Computed properties of PtCoCu2Al4 (I4/mmm)

This crystal was modelled from PtNi3Al4 (Im-3m; itself made from NiAl by substitution) by replacing Ni by Cu, then replacing 33.3% of the Cu by Co in an ordered pattern.

We optimised the atoms and lattice with plane-wave r2SCAN in VASP, keeping the symmetry. We then ran the hybrid HSE06 (our DFT code) and the hybrid HSE12s (our DFT code) on the result. For comparison we relaxed it with the machine-learned potential PET-OMat-S.

Computing times, on virtual CPUs of a shared AMD EPYC server
Method | k-points | One run
r2SCAN (VASP) | 9×9×9 | not given
r2SCAN (our DFT code) | 9×9×9 | 1.9 min on 1 CPU
MS-PBEl (VASP) | 9×9×9 | not given
HSE06 (our DFT code) | 7×7×7 | 56 s on 4 CPUs
HSE12s (our DFT code) | 7×7×7 | 68 s on 4 CPUs
PET-OMat-S | n/a | under 1 s on 1 CPU
PBEsol+DMFT (w2dynamics) | 10×10×10 | not given
One run is the wall time to compute the 8-atom cell from scratch, at fixed geometry with those k-points, plus any analysis of its bands, orbitals and charges, which differs between methods. DMFT's k-points and times are for primitive cells, which can have fewer atoms, and one run covers its bands and all the iterations of its loop.

The properties listed below are for a state with no moment on Co. Optical values are for the mean permittivity over polarisations, from direct transitions, broadened by 0.1 eV or more, and lack excitons, local fields and phonons. They have a k-mesh of their own (14×14×14), which can leave them a few per cent off. Free electrons have Gaussian fillings of 0.2 eV here, and an assumed damping of 0.1 eV. In tests on known metals, the reflectance of orange or red light was typically 5 points off, but up to 30 in coloured ones such as copper and gold. In tests on known crystals, the index and extinction at 193 nm were typically 0.1 off, and at times 0.6. HSE06 tends to make a metal's bands too wide and its moments too large, so a GGA is often nearer to measurement. HSE12s tends to make a metal's bands too wide and its moments too large, so a GGA is often nearer to measurement. HSE12s is a refit of the screened hybrid HSE06, with more exact exchange of half the range. The density of states is a broadened average over interpolated bands, and can be 20% or more from the value at the Fermi level itself.

Property | Method and value
Formation energy (eV/atom) | r2SCAN gives −0.501, PET-OMat-S gives −0.481
Volume per atom (Å³) | r2SCAN gives 12.90, PET-OMat-S gives 13.28
Reflectance at 589 nm (%) | r2SCAN gives 47.8
Refractive index at 589 nm | r2SCAN gives 3.15
Extinction coefficient at 193 nm | r2SCAN gives 2.17
Bulk modulus (GPa) | PET-OMat-S gives 144
Density of states within 0.4 eV of E_F (states/eV per atom) | r2SCAN gives 0.38, HSE06 gives 0.29, HSE12s gives 0.24

It has no band gap in r2SCAN. It has none in HSE06 or HSE12s either. The force field EAM has no result, as it relaxes the crystal to another structure. Dynamical mean-field theory (PBEsol+DMFT in w2dynamics; U = 7.3 eV and J = 0.88 eV on Co d) describes the paramagnet at 600 K. Such results depend on U and J. The paramagnet is a Fermi liquid. It has a mass enhancement of 1.3 and no large unscreened d moment.

At 0 K, rVV10 in our DFT code finds no imaginary vibration at the zone centre. Its r2SCAN energy of mixing from PtCu3Al4 and PtCo3Al4 in the Im-3m structure is +13 meV/atom.

The crystal is tetragonal (I4/mmm). Its primitive cell in POSCAR format:
PtCoCu2Al4
1.0
-2.9822 2.9822 2.8999
2.9822 -2.9822 2.8999
2.9822 2.9822 -2.8999
Al Co Cu Pt
4 1 2 1
Direct
0 0 0.5
0.5 0 0
0 0.5 0
0.5 0.5 0.5
0.5 0.5 0
0 0.5 0.5
0.5 0 0.5
0 0 0